Relaxed structures from a DFT study of Hf on Ga's site in ZnInGaO4 (R3m); ordered model

They can include metastable forms, forms that only their symmetry keeps from distorting, and reference structures, such as a clean host or a free molecule. Many lattices were held, and may come from another functional.

A supercell with the defect (8 Ga, 1 Hf, 9 In, 36 O and 9 Zn atoms, charge +1), relaxed in r2SCAN:
63
Lattice="-4.9757 -8.6182 0 -9.9514 0 0 3.3171 -3.8303 -8.603" pbc="T T T"
Zn -9.949 -9.568 -8.597
Zn -3.31 -3.831 -8.597
Zn 3.31 -3.833 -8.597
O -3.313 -7.657 -8.147
O -8.291 -10.531 -8.043
O -4.969 -10.535 -8.032
O -1.664 -10.528 -8.035
O -6.633 -7.654 -8.032
O -0.003 -7.651 -8.035
O -4.975 -4.795 -8.035
O -1.652 -4.794 -8.034
O 1.651 -4.792 -8.036
Ga -11.584 -10.568 -6.067
Ga -5.005 -10.568 -6.064
Ga -8.291 -10.533 -6.075
O -9.952 -9.576 -6.091
O -6.634 -9.578 -6.096
O -3.319 -9.634 -6.084
Ga -9.911 -7.668 -6.067
Ga -6.678 -7.671 -6.064
Hf -3.317 -7.662 -6.093
O -8.295 -6.701 -6.073
O -5.026 -6.677 -6.085
O -1.612 -6.677 -6.086
Ga -8.297 -4.791 -6.073
Ga -1.643 -4.751 -6.067
Ga -4.991 -4.749 -6.067
O -6.643 -3.836 -6.088
O -3.317 -3.833 -6.091
O 0.002 -3.835 -6.073
O -9.975 -7.655 -4.118
O -6.618 -7.663 -4.119
O -8.294 -4.79 -4.126
O -4.972 -4.806 -4.124
O -1.664 -4.812 -4.118
O -6.647 -1.904 -4.124
O -3.313 -1.914 -4.13
O 0.007 -1.901 -4.119
O -3.314 -7.659 -4.048
In -9.949 -9.572 -3.061
In -8.297 -6.706 -3.063
In -9.955 -3.833 -3.062
In -6.634 -3.831 -3.064
In -3.312 -3.831 -3.061
In -13.269 -9.589 -2.986
In -6.635 -9.577 -3.041
In -11.594 -6.694 -2.959
In -4.987 -6.698 -2.986
O -11.599 -8.629 -1.963
O -8.293 -8.614 -1.991
O -4.981 -8.622 -1.962
O -9.93 -5.734 -1.969
O -6.647 -5.742 -2
O -3.321 -5.731 -1.964
O -8.295 -2.887 -2
O -4.971 -2.871 -2.02
O -1.654 -2.877 -1.991
Zn -6.639 -5.794 -0.061
Zn -8.338 -2.851 -0.061
Zn -4.926 -2.842 -0.079
Zn -8.29 -8.617 -0.024
Zn -9.944 -5.741 0
Zn -1.658 -2.869 -0.024

A supercell with the defect (24 Ga, 1 Hf, 25 In, 100 O and 25 Zn atoms, charge +1), relaxed in r2SCAN:
175
Lattice="-8.2929 -4.7879 8.603 0 9.5758 8.603 -8.2929 4.7879 -8.603" pbc="T T T"
Ga -9.948 3.832 -6.083
Ga -6.637 3.832 -6.083
O -8.293 4.788 -6.094
Ga -8.293 6.7 -6.083
O -9.952 3.83 -4.13
O -6.634 3.83 -4.13
O -8.293 6.704 -4.13
In -9.955 1.914 -3.066
In -6.63 1.914 -3.066
In -11.613 4.785 -3.066
In -8.293 4.788 -3.07
In -4.973 4.785 -3.066
In -9.95 7.664 -3.066
In -6.635 7.664 -3.066
In -13.269 1.915 -3.041
In -3.317 1.915 -3.041
In -8.293 10.534 -3.041
O -11.603 2.877 -1.985
O -8.293 2.868 -2.013
O -4.983 2.877 -1.985
O -9.956 5.748 -2.013
O -6.63 5.748 -2.013
O -8.293 8.61 -1.985
Zn -8.293 2.816 -0.073
Zn -10.001 5.774 -0.073
Zn -6.585 5.774 -0.073
Zn -11.61 2.873 -0.018
Zn -4.976 2.873 -0.017
Zn -8.293 8.619 -0.018
O -8.293 4.788 0.458
O -13.264 1.918 0.556
O -9.947 1.917 0.569
O -6.639 1.917 0.569
O -3.322 1.918 0.556
O -11.606 4.791 0.569
O -4.98 4.791 0.569
O -9.952 7.655 0.569
O -6.634 7.655 0.569
O -8.293 10.528 0.556
Ga -11.621 -0.965 2.527
Ga -8.293 -0.966 2.533
Ga -4.965 -0.965 2.527
O -13.271 -0.001 2.512
O -9.959 -0.021 2.521
O -6.627 -0.021 2.521
O -3.315 -0.001 2.512
Ga -13.276 1.911 2.523
Ga -9.985 1.867 2.539
Ga -6.6 1.867 2.539
Ga -3.309 1.911 2.523
O -8.293 2.813 2.521
O -14.929 2.871 2.512
O -11.611 2.872 2.517
O -4.975 2.872 2.517
O -1.657 2.871 2.512
Ga -14.939 4.783 2.527
Ga -11.669 4.782 2.539
Hf -8.293 4.788 2.514
Ga -4.917 4.782 2.539
Ga -1.647 4.783 2.527
O -13.29 5.749 2.521
O -3.295 5.749 2.521
O -10.004 5.776 2.522
O -6.582 5.776 2.522
Ga -13.276 7.665 2.533
Ga -9.976 7.714 2.539
Ga -6.61 7.714 2.539
Ga -3.31 7.665 2.533
O -11.624 8.635 2.521
O -8.293 8.619 2.517
O -4.962 8.635 2.521
Ga -11.611 10.547 2.527
Ga -8.293 10.542 2.523
Ga -4.974 10.547 2.527
O -9.951 11.494 2.512
O -6.635 11.494 2.512
O -11.611 -0.962 4.481
O -8.293 -0.957 4.484
O -4.975 -0.962 4.481
O -13.262 1.919 4.475
O -9.938 1.923 4.489
O -6.647 1.923 4.489
O -3.323 1.919 4.475
O -14.931 4.789 4.481
O -11.596 4.795 4.489
O -4.989 4.795 4.489
O -1.655 4.789 4.481
O -9.951 7.645 4.489
O -6.635 7.645 4.489
O -13.268 7.66 4.484
O -3.318 7.66 4.484
O -11.613 10.536 4.481
O -8.293 10.526 4.475
O -4.973 10.536 4.481
O -8.293 4.788 4.56
In -8.293 -2.875 5.557
In -9.954 -0.007 5.558
In -6.632 -0.007 5.558
In -11.613 2.871 5.558
In -8.293 2.851 5.637
In -4.973 2.871 5.558
In -13.276 5.747 5.558
In -3.31 5.747 5.558
In -9.97 5.756 5.637
In -6.616 5.756 5.637
In -14.929 8.619 5.557
In -11.615 8.624 5.558
In -8.293 8.622 5.558
In -4.97 8.624 5.558
In -1.656 8.619 5.557
O -9.952 -1.918 6.619
O -6.634 -1.918 6.619
O -8.293 0.937 6.635
O -11.612 0.955 6.616
O -4.973 0.955 6.616
O -13.272 3.83 6.616
O -9.963 3.824 6.642
O -6.623 3.824 6.642
O -3.314 3.829 6.616
O -14.93 6.704 6.619
O -11.628 6.714 6.635
O -8.293 6.716 6.642
O -4.958 6.714 6.635
O -1.656 6.704 6.619
O -13.27 9.578 6.619
O -9.952 9.579 6.616
O -6.633 9.579 6.616
O -3.315 9.577 6.619
Zn -9.951 -1.919 8.59
Zn -6.635 -1.918 8.59
Zn -8.293 0.948 8.609
Zn -11.602 0.957 8.586
Zn -4.984 0.957 8.586
Zn -13.265 3.838 8.586
Zn -9.958 3.827 8.621
Zn -6.628 3.827 8.621
Zn -3.32 3.838 8.586
Zn -14.93 6.705 8.59
Zn -11.618 6.708 8.609
Zn -8.293 6.71 8.621
Zn -4.967 6.708 8.609
Zn -1.656 6.705 8.59
Zn -13.272 9.577 8.59
Zn -9.956 9.569 8.586
Zn -6.63 9.569 8.586
Zn -3.314 9.577 8.59
O -8.293 -2.873 9.155
O -9.956 -0.006 9.159
O -6.63 -0.006 9.159
O -11.621 2.866 9.166
O -8.293 2.867 9.159
O -4.964 2.866 9.166
O -13.276 5.744 9.159
O -9.956 5.748 9.159
O -6.63 5.748 9.159
O -3.31 5.744 9.159
O -14.928 8.619 9.155
O -11.613 8.625 9.159
O -8.293 8.631 9.166
O -4.973 8.625 9.159
O -1.658 8.619 9.155
O -8.293 0.957 11.108
Ga -8.293 2.872 11.134
O -9.949 3.832 11.108
O -6.636 3.832 11.108
Ga -9.952 5.746 11.134
Ga -6.633 5.746 11.134
O -11.61 6.703 11.108
O -8.293 6.701 11.108
O -4.975 6.703 11.108
O -8.293 2.871 13.083
O -9.953 5.746 13.083
O -6.633 5.746 13.083
O -8.293 4.788 15.22
Zn -8.293 4.788 17.191

A supercell with the defect (8 Ga, 1 Hf, 9 In, 36 O and 9 Zn atoms, charge +1), relaxed in HSE06:
63
Lattice="-4.9688 -8.6062 0 -9.9376 0 0 3.3125 -3.825 -8.6122" pbc="T T T"
O -3.309 -7.647 -8.143
O -8.28 -10.516 -8.043
O -4.964 -10.52 -8.033
O -1.662 -10.513 -8.036
O -6.625 -7.644 -8.033
O -0.003 -7.641 -8.036
O -4.968 -4.787 -8.036
O -1.651 -4.787 -8.036
O 1.65 -4.784 -8.036
Ga -11.567 -10.553 -6.07
Ga -4.999 -10.554 -6.067
Ga -8.28 -10.518 -6.078
O -9.939 -9.562 -6.089
O -6.625 -9.564 -6.093
O -3.314 -9.62 -6.086
Ga -9.896 -7.656 -6.071
Ga -6.67 -7.659 -6.067
Hf -3.312 -7.651 -6.094
O -8.283 -6.692 -6.074
O -5.018 -6.668 -6.086
O -1.609 -6.667 -6.087
Ga -8.285 -4.784 -6.076
Ga -4.985 -4.741 -6.07
Ga -1.64 -4.742 -6.07
O -6.632 -3.83 -6.086
O -3.312 -3.827 -6.09
O 0.002 -3.829 -6.074
O -6.61 -7.652 -4.121
O -9.959 -7.644 -4.12
O -3.31 -7.649 -4.053
O -8.283 -4.783 -4.128
O -4.965 -4.798 -4.127
O -1.662 -4.803 -4.12
O -6.637 -1.901 -4.126
O -3.309 -1.911 -4.132
O 0.007 -1.899 -4.121
In -9.935 -9.558 -3.07
In -6.626 -9.563 -3.051
In -8.285 -6.696 -3.07
In -9.941 -3.827 -3.07
In -6.625 -3.825 -3.073
In -3.307 -3.825 -3.07
In -13.25 -9.576 -2.996
In -11.576 -6.684 -2.972
In -4.98 -6.687 -2.996
O -11.583 -8.615 -1.979
O -8.281 -8.602 -2.004
O -4.972 -8.609 -1.977
O -9.917 -5.726 -1.984
O -6.636 -5.733 -2.012
O -3.315 -5.724 -1.98
O -8.283 -2.881 -2.012
O -4.964 -2.866 -2.032
O -1.652 -2.871 -2.004
Zn -6.63 -5.786 -0.065
Zn -8.327 -2.847 -0.065
Zn -4.92 -2.839 -0.085
Zn -11.587 -8.606 -0.001
Zn -8.279 -8.605 -0.029
Zn -9.932 -5.733 -0.006
Zn -3.31 -5.73 -0.001
Zn -1.656 -2.865 -0.029
Zn -0.007 -0.003 -0.001

A supercell with the defect (8 Ga, 1 Hf, 9 In, 36 O and 9 Zn atoms, charge +1), relaxed in PBEsol:
63
Lattice="-4.9748 -8.6167 0 -9.9497 0 0 3.3166 -3.8296 -8.5971" pbc="T T T"
Zn 0.002 -9.565 -8.592
Zn -3.309 -3.83 -8.592
Zn 3.309 -3.832 -8.592
O -3.312 -7.656 -8.149
O -8.289 -10.529 -8.041
O -4.968 -10.532 -8.029
O -1.665 -10.525 -8.031
O -6.631 -7.651 -8.029
O -0.004 -7.648 -8.032
O -4.974 -4.794 -8.031
O -1.652 -4.794 -8.032
O 1.651 -4.79 -8.033
Ga -11.581 -10.566 -6.063
Ga -5.005 -10.566 -6.059
Ga -8.289 -10.531 -6.072
O -9.95 -9.574 -6.088
O -6.634 -9.576 -6.095
O -3.318 -9.632 -6.078
Ga -9.909 -7.666 -6.063
Ga -6.677 -7.669 -6.06
Hf -3.317 -7.661 -6.092
O -8.293 -6.7 -6.07
O -5.023 -6.676 -6.079
O -1.612 -6.676 -6.08
Ga -8.295 -4.79 -6.069
Ga -4.99 -4.747 -6.063
Ga -1.643 -4.749 -6.063
O -6.641 -3.836 -6.085
O -3.316 -3.831 -6.089
O 0.002 -3.834 -6.07
O -9.973 -7.653 -4.113
O -6.617 -7.662 -4.114
O -8.294 -4.789 -4.122
O -4.971 -4.805 -4.12
O -1.664 -4.811 -4.113
O -6.646 -1.903 -4.12
O -3.312 -1.913 -4.126
O 0.007 -1.9 -4.114
O -3.313 -7.658 -4.045
In -9.947 -9.57 -3.059
In -8.295 -6.705 -3.06
In -9.954 -3.832 -3.059
In -6.633 -3.83 -3.061
In -3.312 -3.83 -3.059
In -13.267 -9.586 -2.984
In -6.634 -9.575 -3.038
In -11.593 -6.693 -2.957
In -4.985 -6.697 -2.985
O -11.596 -8.628 -1.962
O -8.292 -8.612 -1.989
O -4.98 -8.62 -1.96
O -9.928 -5.732 -1.967
O -6.646 -5.74 -2
O -3.32 -5.729 -1.962
O -8.294 -2.886 -1.999
O -4.97 -2.87 -2.019
O -1.654 -2.876 -1.989
Zn -6.638 -5.791 -0.061
Zn -8.335 -2.851 -0.061
Zn -4.926 -2.843 -0.081
Zn -8.289 -8.615 -0.024
Zn -9.942 -5.739 0
Zn -1.657 -2.869 -0.024
